Relaxed structures: SnGeSi

Films of SnGeSi with (010) faces were cut to different thicknesses. Hydrogen caps every broken bond. Indices refer to the conventional cell of the ordered crystal (Cm). The in-plane lattice was held at the bulk's, and all atoms relaxed.

SnGeSi (Cm), relaxed in PBEsol (GPAW):
{"group": "Cm", "cell": {"a": 13.705, "b": 4.156, "c": 5.891, "beta": 115.08}, "sites": [["Ge", "2a", 0.3324, 0, 0.8066], ["Ge", "2a", 0.4949, 0, 0.7262], ["Si", "2a", 0.0086, 0, 0.517], ["Si", "2a", 0.1631, 0, 0.4396], ["Sn", "2a", 0.1578, 0.5, 0.1757], ["Sn", "2a", 0.3432, 0.5, 0.0849]]}

The (010) surface of SnGeSi (Cm), 4.2 Å film, hydrogen-capped, relaxed in PBEsol (GPAW):
24
Lattice="12.4124 0.0003 0 -0.0387 5.8906 0 0 0 17.9031" pbc="T T F"
H 4.419 2.413 6.277
H 1.748 4.922 6.255
H 12.157 2.456 6.713
H 6.446 4.948 6.816
H 10.265 5.097 6.875
H 8.254 2.26 6.955
Sn 4.283 1.466 7.713
Sn 1.901 5.851 7.7
Ge 12.283 1.537 7.971
Si 6.325 5.865 8.009
Ge 10.304 0.123 8.144
Si 8.252 1.35 8.16
Si 2.026 4.295 9.743
Ge 4.079 3.068 9.76
Si 0.138 2.919 9.894
Ge 6.057 4.482 9.932
Sn 8.127 2.906 10.203
Sn 10.47 4.411 10.19
H 2.029 5.205 10.948
H 4.079 2.151 11.028
H 0.26 2.003 11.087
H 5.932 5.401 11.19
H 7.973 1.977 11.648
H 10.606 5.359 11.626

The (010) surface of SnGeSi (Cm), 6.2 Å film, hydrogen-capped, relaxed in PBEsol (GPAW):
30
Lattice="12.4124 0.0003 0 -0.0387 5.8906 0 0 0 19.9831" pbc="T T F"
H 4.299 2.459 6.463
H 1.827 4.858 6.49
H 10.42 5.197 6.616
H 8.126 2.173 6.685
H -0.008 2.513 6.788
H 6.216 4.895 6.833
Ge 10.326 0.164 7.918
Si 8.227 1.312 7.921
Sn 4.261 1.499 7.899
Sn 1.92 5.817 7.924
Ge 12.326 1.559 8.027
Si 6.284 5.843 8.007
Sn 8.158 2.837 9.992
Si 0.072 2.919 9.992
Ge 4.112 3.082 9.992
Si 2.005 4.268 9.992
Ge 6.126 4.509 9.992
Sn 10.416 4.471 9.992
Ge 12.326 1.559 11.956
Si 6.284 5.843 11.976
Ge 10.326 0.164 12.065
Si 8.227 1.312 12.062
Sn 4.261 1.499 12.084
Sn 1.92 5.817 12.059
H 6.216 4.895 13.15
H -0.008 2.513 13.195
H 8.126 2.173 13.298
H 10.42 5.197 13.367
H 4.299 2.459 13.52
H 1.827 4.858 13.493

The (010) surface of SnGeSi (Cm), 8.3 Å film, hydrogen-capped, relaxed in PBEsol (GPAW):
36
Lattice="12.4124 0.0003 0 -0.0387 5.8906 0 0 0 22.0631" pbc="T T F"
H 4.347 2.403 6.398
H 1.792 4.902 6.429
H 10.405 5.201 6.628
H 8.123 2.181 6.719
H 12.367 2.545 6.829
H 6.258 4.862 6.892
Ge 10.32 0.162 7.936
Sn 4.275 1.483 7.861
Sn 1.908 5.831 7.883
Si 8.227 1.319 7.954
Ge 12.311 1.563 8.049
Si 6.299 5.835 8.048
Ge 4.111 3.09 9.935
Si 2.002 4.263 9.935
Sn 8.161 2.835 10.038
Si 0.074 2.913 10.022
Ge 6.125 4.514 10.044
Sn 10.42 4.477 10.019
Sn 4.233 1.531 12.044
Ge 12.351 1.569 12.019
Sn 1.935 5.78 12.025
Si 6.26 5.858 12.041
Ge 10.336 0.145 12.128
Si 8.227 1.318 12.128
Si 0.112 2.89 14.015
Ge 6.086 4.509 14.014
Ge 4.094 3.107 14.127
Si 2.001 4.264 14.109
Sn 8.133 2.885 14.18
Sn 10.462 4.429 14.202
H 0.071 1.917 15.171
H 6.142 5.49 15.234
H 1.897 5.126 15.344
H 4.218 2.256 15.435
H 8.017 1.957 15.634
H 10.534 5.348 15.665
